Relaxed structures: ScAl3N4

In ScAl3N4, every Sc atom was replaced by Y or In. Each began in the structure of ScAl3N4, and the atoms and the lattice relaxed within its symmetry.

YAl3N4 (Pm-3m), unstable to distortion according to a learned potential, relaxed in PBEsol (VASP):
{"group": "Pm-3m", "cell": {"a": 4.351}, "sites": [["Al", "3c", 0, 0.5, 0.5], ["N", "1b", 0.5, 0.5, 0.5], ["N", "3d", 0, 0, 0.5], ["Y", "1a", 0, 0, 0]]}

YAl3N4 (Pm-3m), held on the lattice of ScAl3N4, relaxed in PBEsol (VASP):
{"group": "Pm-3m", "cell": {"a": 4.188}, "sites": [["Al", "3c", 0, 0.5, 0.5], ["N", "1b", 0.5, 0.5, 0.5], ["N", "3d", 0, 0, 0.5], ["Y", "1a", 0, 0, 0]]}
